Relaxed structures: LiTiPdIn

In LiTiPdIn, every Ti atom was replaced by Zr or Hf. Each began in the structure of LiTiPdIn, and the atoms and the lattice relaxed within its symmetry.

LiTiPdIn (F-43m), relaxed in BLYP+SOC (VASP):
{"group": "F-43m", "cell": {"a": 6.471}, "sites": [["In", "4d", 0.25, 0.25, 0.75], ["Li", "4a", 0, 0, 0], ["Pd", "4b", 0, 0, 0.5], ["Ti", "4c", 0.25, 0.25, 0.25]]}

LiZrPdIn (F-43m), relaxed in BLYP+SOC (VASP):
{"group": "F-43m", "cell": {"a": 6.646}, "sites": [["In", "4d", 0.25, 0.25, 0.75], ["Li", "4a", 0, 0, 0], ["Pd", "4b", 0, 0, 0.5], ["Zr", "4c", 0.25, 0.25, 0.25]]}

LiHfPdIn (F-43m), relaxed in PBEsol (Quantum ESPRESSO):
{"group": "F-43m", "cell": {"a": 6.435}, "sites": [["Hf", "4c", 0.25, 0.25, 0.25], ["In", "4d", 0.25, 0.25, 0.75], ["Li", "4a", 0, 0, 0], ["Pd", "4b", 0, 0, 0.5]]}

LiHfPdIn (F-43m), relaxed in BLYP+SOC (VASP):
{"group": "F-43m", "cell": {"a": 6.607}, "sites": [["Hf", "4c", 0.25, 0.25, 0.25], ["In", "4d", 0.25, 0.25, 0.75], ["Li", "4a", 0, 0, 0], ["Pd", "4b", 0, 0, 0.5]]}

LiZrPdIn (F-43m), held on the lattice of LiTiPdIn, relaxed in r2SCAN (VASP):
{"group": "F-43m", "cell": {"a": 6.334}, "sites": [["In", "4d", 0.25, 0.25, 0.75], ["Li", "4a", 0, 0, 0], ["Pd", "4b", 0, 0, 0.5], ["Zr", "4c", 0.25, 0.25, 0.25]]}

LiZrPdIn (F-43m), held on the lattice of LiTiPdIn, relaxed in PBEsol (Quantum ESPRESSO):
{"group": "F-43m", "cell": {"a": 6.283}, "sites": [["In", "4d", 0.25, 0.25, 0.75], ["Li", "4a", 0, 0, 0], ["Pd", "4b", 0, 0, 0.5], ["Zr", "4c", 0.25, 0.25, 0.25]]}

LiZrPdIn (F-43m), held on the lattice of LiTiPdIn, relaxed in BLYP+SOC (VASP):
{"group": "F-43m", "cell": {"a": 6.47}, "sites": [["In", "4d", 0.25, 0.25, 0.75], ["Li", "4a", 0, 0, 0], ["Pd", "4b", 0, 0, 0.5], ["Zr", "4c", 0.25, 0.25, 0.25]]}
